Relaxed structures: Zn5In

In Zn5In, one Zn atom in 20 (9-fold site) was replaced by Al or Ga. All runs used one cell of 24 atoms, in which the atoms and the lattice relaxed.

Zn5In (R32), relaxed in PBE (VASP):
{"group": "R32", "cell": {"a": 4.606, "c": 17.658}, "sites": [["In", "3a", 0, 0, 0], ["Zn", "6c", 0, 0, 0.296], ["Zn", "9e", 0, 0.6705, 0.5]]}

Al substituting for Zn (9-fold site) in Zn5In (R32), 1 in 20, relaxed in PBE (VASP):
{"group": "R3", "cell": {"a": 9.232, "c": 17.665}, "sites": [["Al", "3a", 0, 0, 0.295], ["In", "3a", 0, 0, 0.0027], ["In", "9b", 0.1653, 0.338, 0.3337], ["Zn", "3a", 0, 0, 0.7069], ["Zn", "9b", 0.0007, 0.1645, 0.4996], ["Zn", "9b", 0.0021, 0.1689, 0.8347], ["Zn", "9b", 0.0028, 0.669, 0.8342], ["Zn", "9b", 0.1636, 0.8285, 0.0363], ["Zn", "9b", 0.1648, 0.8291, 0.6293], ["Zn", "9b", 0.1653, 0.4968, 0.8306]]}

Ga substituting for Zn (9-fold site) in Zn5In (R32), 1 in 20, relaxed in PBE (VASP):
{"group": "R3", "cell": {"a": 9.235, "c": 17.772}, "sites": [["Ga", "3a", 0, 0, 0.292], ["In", "3a", 0, 0, 0.9988], ["In", "9b", 0.162, 0.3365, 0.3357], ["Zn", "3a", 0, 0, 0.7085], ["Zn", "9b", 0.0007, 0.5054, 0.2961], ["Zn", "9b", 0.0015, 0.5074, 0.7036], ["Zn", "9b", 0.0019, 0.6683, 0.8343], ["Zn", "9b", 0.0023, 0.1692, 0.8356], ["Zn", "9b", 0.1646, 0, 0.4999], ["Zn", "9b", 0.1661, 0.4962, 0.8283]]}
